Relaxed structures: Nb5C2

Films of Nb5C2 were cut with (001) or (110) faces. Each has the bulk's composition, and bare surfaces. The in-plane lattice was held at the bulk's, and all atoms relaxed.

Nb5C2 (C2/c), relaxed in PBEsol:
{"group": "C2/c", "cell": {"a": 13.743, "b": 5.419, "c": 5.687, "beta": 107.22}, "sites": [["C", "8f", 0.1499, 0.2508, 0.2906], ["Nb", "4e", 0, 0.0978, 0.25], ["Nb", "8f", 0.101, 0.406, 0.9233], ["Nb", "8f", 0.2006, 0.0941, 0.655]]}

The (001) surface of Nb5C2 (C2/c), 13.6 Å film, relaxed in r2SCAN:
35
Lattice="7.4617 -0.0021 0 -2.0096 5.0956 0 0 0 25.7423" pbc="T T F"
Nb 1.415 2.9 6.847
Nb 3.731 4.861 7.01
C 1.572 5.033 7.044
C 5.272 3.54 7.558
Nb -0.529 4.988 7.587
Nb 3.768 1.979 7.922
Nb -0.753 2.128 8.343
Nb 1.88 4.188 9.169
Nb 4.83 4.349 9.654
C 3.344 2.784 9.931
Nb 1.71 1.33 10.086
C -0.451 1.352 10.369
Nb 4.866 1.396 10.695
Nb -0.278 3.456 11.041
Nb 2.988 3.575 11.967
Nb -0.182 0.527 12.351
C 5.142 0.566 12.686
Nb 2.963 0.597 12.869
C -0.617 4.183 13.055
Nb 5.309 2.692 13.39
Nb 0.915 2.756 13.774
Nb 3.38 4.899 14.7
Nb -0.982 4.979 15.045
C 4.943 3.48 15.372
Nb 3.379 1.989 15.658
C 1.192 1.936 15.81
Nb 6.5 2.064 16.088
Nb 1.302 3.963 16.571
Nb 4.634 4.253 17.398
Nb 1.431 1.059 17.82
Nb 4.528 1.096 18.158
C 6.729 1.172 18.184
Nb -0.508 3.19 18.733
C 0.953 4.787 18.695
Nb 2.527 3.336 18.89

The (001) surface of Nb5C2 (C2/c), 13.6 Å film, relaxed in PBEsol:
35
Lattice="7.3877 -0.0007 0 -1.9887 5.0414 0 0 0 25.7423" pbc="T T F"
Nb 1.405 2.866 6.879
Nb 3.706 4.822 7.03
C 1.566 4.98 7.073
C 5.23 3.502 7.576
Nb -0.526 4.949 7.614
Nb 3.74 1.965 7.943
Nb -0.73 2.108 8.377
Nb 1.863 4.15 9.181
Nb 4.789 4.307 9.662
C 3.317 2.756 9.936
Nb 1.709 1.31 10.104
C -0.434 1.339 10.384
Nb 4.825 1.382 10.703
Nb -0.256 3.421 11.06
Nb 2.948 3.541 11.95
Nb -0.176 0.516 12.354
C 5.087 0.562 12.683
Nb 2.929 0.606 12.871
C -0.607 4.143 13.058
Nb 5.259 2.658 13.387
Nb 0.91 2.738 13.791
Nb 3.334 4.836 14.681
Nb -0.977 4.922 15.038
C 4.885 3.436 15.357
Nb 3.339 1.953 15.637
C 1.177 1.913 15.805
Nb 6.429 2.041 16.079
Nb 1.287 3.925 16.56
Nb 4.576 4.2 17.364
Nb 1.407 1.047 17.798
Nb 4.477 1.097 18.127
C 6.656 1.152 18.165
Nb -0.518 3.157 18.711
C 0.938 4.733 18.668
Nb 2.499 3.298 18.862

The (110) surface of Nb5C2 (C2/c), 10.0 Å film, relaxed in r2SCAN:
28
Lattice="5.7169 -0.021 0 -2.0721 7.1683 0 0 0 22.0371" pbc="T T F"
C 0.709 2.319 6.501
Nb 1.581 0.467 6.702
Nb 0.771 4.378 6.657
Nb 4.601 2.027 7.481
Nb 3.651 4.903 7.488
C -0.186 5.863 7.905
Nb 1.803 2.546 8.44
Nb 1.743 6.7 8.545
C 3.787 3.393 8.93
Nb -1.157 7.143 9.479
Nb -0.015 4.37 9.551
Nb 4.258 1.83 10.409
Nb 2.866 4.706 10.46
C 2.653 6.868 10.54
C 0.977 4.45 11.497
Nb 1.444 2.32 11.628
Nb 0.764 6.612 11.577
Nb 3.644 6.948 12.486
Nb -0.93 4.196 12.559
C 1.915 0.757 13.108
Nb 1.886 4.618 13.493
Nb 3.898 1.604 13.597
C 3.815 5.455 14.132
Nb -0.022 6.415 14.549
Nb 1.1 2.123 14.557
Nb 4.12 3.683 15.335
Nb 2.858 6.94 15.38
C 4.993 1.831 15.537

The (110) surface of Nb5C2 (C2/c), 10.0 Å film, relaxed in PBEsol:
28
Lattice="5.6861 0 0 -2.0348 7.1019 0 0 0 22.0371" pbc="T T F"
C 0.769 2.328 6.525
Nb 1.581 0.451 6.733
Nb 0.792 4.373 6.697
Nb 4.64 2.033 7.516
Nb 3.653 4.883 7.514
C -0.172 5.819 7.953
Nb 1.848 2.532 8.454
Nb 1.743 6.668 8.57
C 3.807 3.377 8.954
Nb -1.145 7.097 9.488
Nb 0.012 4.335 9.562
Nb 4.241 1.838 10.433
Nb 2.874 4.682 10.457
C 2.651 6.826 10.543
C 1.001 4.413 11.494
Nb 1.445 2.299 11.604
Nb 0.777 6.557 11.58
Nb -0.89 4.141 12.549
Nb 3.639 6.903 12.475
C 1.879 0.76 13.083
Nb 1.908 4.571 13.467
Nb 3.838 1.604 13.583
C 3.824 5.419 14.085
Nb 1.046 2.104 14.521
Nb -0.001 6.356 14.523
Nb 4.105 3.685 15.304
Nb 2.859 6.866 15.34
C 4.917 1.809 15.512
